Relaxed structures: NbW2MoS8

In NbW2MoS8, one S atom in 24 (site 1 of 4) was replaced by P or As. All runs used one cell of 36 atoms, in which the atoms and the lattice relaxed.

P substituting for S (site 1 of 4) in NbW2MoS8 (P-6m2), 1 in 24, relaxed in PBE+D3(BJ) (VASP):
{"group": "P31m", "cell": {"a": 5.53, "c": 23.887}, "sites": [["Mo", "1a", 0, 0, 0.499], ["Mo", "2b", "1/3", "2/3", 0.499], ["Nb", "1a", 0, 0, 0.0009], ["Nb", "2b", "1/3", "2/3", 0.0018], ["P", "1a", 0, 0, 0.1829], ["S", "1a", 0, 0, 0.3143], ["S", "1a", 0, 0, 0.6851], ["S", "1a", 0, 0, 0.8156], ["S", "2b", "1/3", "2/3", 0.1844], ["S", "2b", "1/3", "2/3", 0.3144], ["S", "2b", "1/3", "2/3", 0.6851], ["S", "2b", "1/3", "2/3", 0.8156], ["S", "3c", 0, 0.3314, 0.0687], ["S", "3c", 0, 0.3333, 0.4342], ["S", "3c", 0, 0.3333, 0.5638], ["S", "3c", 0, 0.3344, 0.9344], ["W", "3c", 0, 0.3327, 0.249], ["W", "3c", 0, 0.3333, 0.7504]]}

As substituting for S (site 1 of 4) in NbW2MoS8 (P-6m2), 1 in 24, relaxed in PBE+D3(BJ) (VASP):
{"group": "P31m", "cell": {"a": 5.533, "c": 23.953}, "sites": [["As", "1a", 0, 0, 0.1778], ["Mo", "1a", 0, 0, 0.4993], ["Mo", "2b", "1/3", "2/3", 0.4993], ["Nb", "1a", 0, 0, 0.9999], ["Nb", "2b", "1/3", "2/3", 0.0009], ["S", "1a", 0, 0, 0.3146], ["S", "1a", 0, 0, 0.685], ["S", "1a", 0, 0, 0.8152], ["S", "2b", "1/3", "2/3", 0.1862], ["S", "2b", "1/3", "2/3", 0.3162], ["S", "2b", "1/3", "2/3", 0.685], ["S", "2b", "1/3", "2/3", 0.8152], ["S", "3c", 0, 0.3317, 0.0675], ["S", "3c", 0, 0.3331, 0.4347], ["S", "3c", 0, 0.3334, 0.564], ["S", "3c", 0, 0.3344, 0.9337], ["W", "3c", 0, 0.3333, 0.7501], ["W", "3c", 0, 0.3356, 0.2509]]}
